Relaxed structures: ScCl3

In a sheet of ScCl3, one Cl atom in 24 was replaced by S, Br or Te. All runs used one cell of 32 atoms, in which the atoms and the in-plane lattice relaxed.

S substituting for Cl in a sheet of ScCl3, 1 in 24, spin-polarized, relaxed in PBE:
32
Lattice="12.9502 0.0254 0 -6.4531 11.2279 0 0 0 15.8313" pbc="T T F"
Cl 1.21 2.096 6.4
Cl 10.891 3.552 6.44
Cl -2.37 11.208 6.44
Cl 7.67 2.091 6.483
Cl 4.397 3.656 6.545
Cl 0.968 5.636 6.545
Cl 7.346 5.632 6.509
Cl -2.024 7.688 6.483
Cl 4.434 7.68 6.522
Cl 1.204 9.178 6.509
Cl 7.663 9.175 6.487
Cl 4.114 11.224 6.487
Sc 3.242 1.882 7.86
Sc 9.734 1.89 7.895
Sc 0.009 3.749 7.86
Sc 6.497 3.754 7.941
Sc 0.003 7.503 7.941
Sc 6.492 7.499 7.939
Sc -3.231 9.375 7.895
Sc 3.248 9.372 7.939
Cl 2.349 0.04 9.313
Cl 5.327 2.022 9.287
Cl -1.14 2.054 9.313
Cl 8.559 3.562 9.344
Cl -0.912 5.624 9.287
Cl -1.194 9.193 9.344
Cl 8.875 0.036 9.352
S 2.004 3.47 9.449
Cl 5.657 5.623 9.385
Cl -4.407 7.704 9.352
Cl 2.041 7.71 9.385
Cl 5.296 9.172 9.369

Br substituting for Cl in a sheet of ScCl3, 1 in 24, relaxed in PBE:
32
Lattice="13.0143 -0.0206 0 -6.525 11.2604 0 0 0 15.8313" pbc="T T F"
Cl 1.209 2.093 6.543
Cl 7.714 2.061 6.466
Cl 4.457 3.535 6.492
Cl 10.96 3.522 6.475
Cl 0.833 5.628 6.492
Cl 7.349 5.616 6.472
Cl -2.072 7.711 6.466
Cl 4.433 7.678 6.487
Cl 1.189 9.173 6.472
Cl 7.682 9.163 6.482
Cl 4.094 11.235 6.482
Cl -2.43 11.253 6.475
Sc 3.278 1.859 7.934
Sc 9.757 1.852 7.902
Sc 6.518 3.733 7.901
Sc -0.029 3.768 7.934
Sc -0.026 7.511 7.901
Sc 6.489 7.483 7.908
Sc -3.275 9.376 7.902
Sc 3.236 9.361 7.908
Cl 5.352 2.031 9.325
Cl 11.79 2.059 9.348
Cl 8.567 3.538 9.326
Cl 5.659 5.6 9.338
Cl -0.917 5.651 9.325
Cl 2.02 7.701 9.338
Cl 8.544 7.68 9.33
Cl -1.22 9.188 9.326
Cl 5.285 9.154 9.339
Cl -4.112 11.24 9.348
Cl 2.379 11.239 9.33
Br 2.093 3.625 9.534

Te substituting for Cl in a sheet of ScCl3, 1 in 24, spin-polarized, relaxed in PBE:
32
Lattice="13.0389 -0.0297 0 -6.5452 11.2771 0 0 0 15.8313" pbc="T T F"
Cl 7.747 2.061 6.434
Cl 10.974 3.484 6.424
Cl -2.089 7.739 6.434
Cl -2.469 11.246 6.424
Cl 1.233 2.136 6.545
Cl 4.449 3.603 6.538
Cl 7.365 5.621 6.474
Cl 0.896 5.655 6.538
Cl 4.418 7.652 6.513
Cl 1.185 9.188 6.474
Cl 7.656 9.163 6.481
Cl 4.107 11.211 6.481
Sc 9.795 1.836 7.87
Sc 3.315 1.858 7.914
Sc 6.564 3.714 7.894
Sc -0.048 3.799 7.914
Sc -0.066 7.541 7.894
Sc 6.489 7.473 7.917
Sc -3.307 9.401 7.87
Sc 3.227 9.356 7.917
Cl 5.454 1.94 9.244
Cl -1.047 5.694 9.244
Cl 11.827 2.051 9.332
Cl 8.619 3.53 9.301
Cl 8.55 7.694 9.321
Cl -1.252 9.229 9.301
Cl -4.138 11.268 9.332
Cl 2.389 11.251 9.321
Cl 5.692 5.568 9.356
Cl 1.976 7.714 9.356
Cl 5.27 9.128 9.357
Te 2.107 3.65 9.887
